Relaxed structures: Sc5AlN6

In Sc5AlN6, one Sc atom in 20 (site 3 of 3) was replaced by Y, Cd or Hf. All runs used one cell of 48 atoms, in which the atoms and the lattice relaxed.

Sc5AlN6 (P-3m1), relaxed in r2SCAN+D3(BJ):
{"group": "P-3m1", "cell": {"a": 3.122, "c": 15.251}, "sites": [["Al", "1a", 0, 0, 0], ["N", "2c", 0, 0, 0.244], ["N", "2d", "1/3", "2/3", 0.4147], ["N", "2d", "1/3", "2/3", 0.9267], ["Sc", "1b", 0, 0, 0.5], ["Sc", "2d", "1/3", "2/3", 0.1585], ["Sc", "2d", "1/3", "2/3", 0.6707]]}

Y substituting for Sc (site 3 of 3) in Sc5AlN6 (P-3m1), 1 in 20, relaxed in r2SCAN:
{"group": "P-3m1", "cell": {"a": 6.297, "c": 15.376}, "sites": [["Al", "1a", 0, 0, 0], ["Al", "3e", 0, 0.5, 0], ["N", "2c", 0, 0, 0.2433], ["N", "2d", "1/3", "2/3", 0.4144], ["N", "2d", "1/3", "2/3", 0.9267], ["N", "6i", 0.0016, 0.5008, 0.2424], ["N", "6i", 0.1665, 0.3331, 0.073], ["N", "6i", 0.1708, 0.3417, 0.5884], ["Sc", "2d", "1/3", "2/3", 0.1574], ["Sc", "2d", "1/3", "2/3", 0.6721], ["Sc", "3f", 0, 0.5, 0.5], ["Sc", "6i", 0.1667, 0.3334, 0.8423], ["Sc", "6i", 0.1676, 0.3351, 0.3272], ["Y", "1b", 0, 0, 0.5]]}

Y substituting for Sc (site 3 of 3) in Sc5AlN6 (P-3m1), 1 in 20, relaxed in PBEsol:
{"group": "P-3m1", "cell": {"a": 6.263, "c": 15.275}, "sites": [["Al", "1a", 0, 0, 0], ["Al", "3e", 0, 0.5, 0], ["N", "2c", 0, 0, 0.2434], ["N", "2d", "1/3", "2/3", 0.4145], ["N", "2d", "1/3", "2/3", 0.9263], ["N", "6i", 0.0015, 0.5008, 0.2426], ["N", "6i", 0.1665, 0.3331, 0.0734], ["N", "6i", 0.1709, 0.3417, 0.5884], ["Sc", "2d", "1/3", "2/3", 0.1577], ["Sc", "2d", "1/3", "2/3", 0.6722], ["Sc", "3f", 0, 0.5, 0.5], ["Sc", "6i", 0.1667, 0.3333, 0.8421], ["Sc", "6i", 0.1676, 0.3351, 0.3274], ["Y", "1b", 0, 0, 0.5]]}

Y substituting for Sc (site 3 of 3) in Sc5AlN6 (P-3m1), 1 in 20, relaxed in r2SCAN+D3(BJ):
{"group": "P-3m1", "cell": {"a": 6.272, "c": 15.317}, "sites": [["Al", "1a", 0, 0, 0], ["Al", "3e", 0, 0.5, 0], ["N", "2c", 0, 0, 0.2432], ["N", "2d", "1/3", "2/3", 0.4144], ["N", "2d", "1/3", "2/3", 0.9268], ["N", "6i", 0.0016, 0.5008, 0.2423], ["N", "6i", 0.1665, 0.3331, 0.0729], ["N", "6i", 0.1709, 0.3417, 0.5885], ["Sc", "2d", "1/3", "2/3", 0.1573], ["Sc", "2d", "1/3", "2/3", 0.6722], ["Sc", "3f", 0, 0.5, 0.5], ["Sc", "6i", 0.1667, 0.3334, 0.8424], ["Sc", "6i", 0.1676, 0.3351, 0.3272], ["Y", "1b", 0, 0, 0.5]]}

Cd substituting for Sc (site 3 of 3) in Sc5AlN6 (P-3m1), 1 in 20, relaxed in r2SCAN:
{"group": "P-3m1", "cell": {"a": 6.284, "c": 15.351}, "sites": [["Al", "1a", 0, 0, 0], ["Al", "3e", 0, 0.5, 0], ["Cd", "1b", 0, 0, 0.5], ["N", "2c", 0, 0, 0.2441], ["N", "2d", "1/3", "2/3", 0.4155], ["N", "2d", "1/3", "2/3", 0.9269], ["N", "6i", 0.0024, 0.5012, 0.2417], ["N", "6i", 0.1664, 0.3327, 0.0728], ["N", "6i", 0.1736, 0.3472, 0.5906], ["Sc", "2d", "1/3", "2/3", 0.1589], ["Sc", "2d", "1/3", "2/3", 0.6716], ["Sc", "3f", 0, 0.5, 0.5], ["Sc", "6i", 0.1658, 0.3317, 0.3298], ["Sc", "6i", 0.1668, 0.3335, 0.8416]]}

Cd substituting for Sc (site 3 of 3) in Sc5AlN6 (P-3m1), 1 in 20, relaxed in PBEsol:
{"group": "P-3m1", "cell": {"a": 6.25, "c": 15.254}, "sites": [["Al", "1a", 0, 0, 0], ["Al", "3e", 0, 0.5, 0], ["Cd", "1b", 0, 0, 0.5], ["N", "2c", 0, 0, 0.2445], ["N", "2d", "1/3", "2/3", 0.4156], ["N", "2d", "1/3", "2/3", 0.9263], ["N", "6i", 0.0025, 0.5013, 0.2418], ["N", "6i", 0.1664, 0.3327, 0.0733], ["N", "6i", 0.1739, 0.3479, 0.5906], ["Sc", "2d", "1/3", "2/3", 0.1592], ["Sc", "2d", "1/3", "2/3", 0.6716], ["Sc", "3f", 0, 0.5, 0.5], ["Sc", "6i", 0.1658, 0.3317, 0.3299], ["Sc", "6i", 0.1668, 0.3335, 0.8414]]}

Cd substituting for Sc (site 3 of 3) in Sc5AlN6 (P-3m1), 1 in 20, relaxed in r2SCAN+D3(BJ):
{"group": "P-3m1", "cell": {"a": 6.259, "c": 15.291}, "sites": [["Al", "1a", 0, 0, 0], ["Al", "3e", 0, 0.5, 0], ["Cd", "1b", 0, 0, 0.5], ["N", "2c", 0, 0, 0.2441], ["N", "2d", "1/3", "2/3", 0.4155], ["N", "2d", "1/3", "2/3", 0.9269], ["N", "6i", 0.0024, 0.5012, 0.2417], ["N", "6i", 0.1664, 0.3328, 0.0727], ["N", "6i", 0.1736, 0.3472, 0.5905], ["Sc", "2d", "1/3", "2/3", 0.1588], ["Sc", "2d", "1/3", "2/3", 0.6717], ["Sc", "3f", 0, 0.5, 0.5], ["Sc", "6i", 0.1659, 0.3318, 0.3298], ["Sc", "6i", 0.1667, 0.3335, 0.8417]]}

Hf substituting for Sc (site 3 of 3) in Sc5AlN6 (P-3m1), 1 in 20, relaxed in r2SCAN:
{"group": "P-3m1", "cell": {"a": 6.268, "c": 15.316}, "sites": [["Al", "1a", 0, 0, 0], ["Al", "3e", 0, 0.5, 0], ["Hf", "1b", 0, 0, 0.5], ["N", "2c", 0, 0, 0.2439], ["N", "2d", "1/3", "2/3", 0.4145], ["N", "2d", "1/3", "2/3", 0.9267], ["N", "6i", 0.0007, 0.5003, 0.7556], ["N", "6i", 0.1649, 0.3298, 0.5842], ["N", "6i", 0.1667, 0.3335, 0.0734], ["Sc", "2d", "1/3", "2/3", 0.1581], ["Sc", "2d", "1/3", "2/3", 0.6711], ["Sc", "3f", 0, 0.5, 0.5], ["Sc", "6i", 0.1666, 0.3332, 0.8415], ["Sc", "6i", 0.1675, 0.3349, 0.3285]]}

Hf substituting for Sc (site 3 of 3) in Sc5AlN6 (P-3m1), 1 in 20, relaxed in PBEsol:
{"group": "P-3m1", "cell": {"a": 6.235, "c": 15.22}, "sites": [["Al", "1a", 0, 0, 0], ["Al", "3e", 0, 0.5, 0], ["Hf", "1b", 0, 0, 0.5], ["N", "2c", 0, 0, 0.2441], ["N", "2d", "1/3", "2/3", 0.4146], ["N", "2d", "1/3", "2/3", 0.9262], ["N", "6i", 0.0006, 0.5003, 0.7555], ["N", "6i", 0.1652, 0.3303, 0.5843], ["N", "6i", 0.1667, 0.3335, 0.0738], ["Sc", "2d", "1/3", "2/3", 0.1584], ["Sc", "2d", "1/3", "2/3", 0.6709], ["Sc", "3f", 0, 0.5, 0.5], ["Sc", "6i", 0.1666, 0.3332, 0.8412], ["Sc", "6i", 0.1674, 0.3349, 0.3286]]}

Hf substituting for Sc (site 3 of 3) in Sc5AlN6 (P-3m1), 1 in 20, relaxed in r2SCAN+D3(BJ):
{"group": "P-3m1", "cell": {"a": 6.244, "c": 15.257}, "sites": [["Al", "1a", 0, 0, 0], ["Al", "3e", 0, 0.5, 0], ["Hf", "1b", 0, 0, 0.5], ["N", "2c", 0, 0, 0.2438], ["N", "2d", "1/3", "2/3", 0.4145], ["N", "2d", "1/3", "2/3", 0.9268], ["N", "6i", 0.0006, 0.5003, 0.7557], ["N", "6i", 0.165, 0.33, 0.5842], ["N", "6i", 0.1667, 0.3335, 0.0733], ["Sc", "2d", "1/3", "2/3", 0.1581], ["Sc", "2d", "1/3", "2/3", 0.6711], ["Sc", "3f", 0, 0.5, 0.5], ["Sc", "6i", 0.1666, 0.3332, 0.8415], ["Sc", "6i", 0.1675, 0.3349, 0.3284]]}
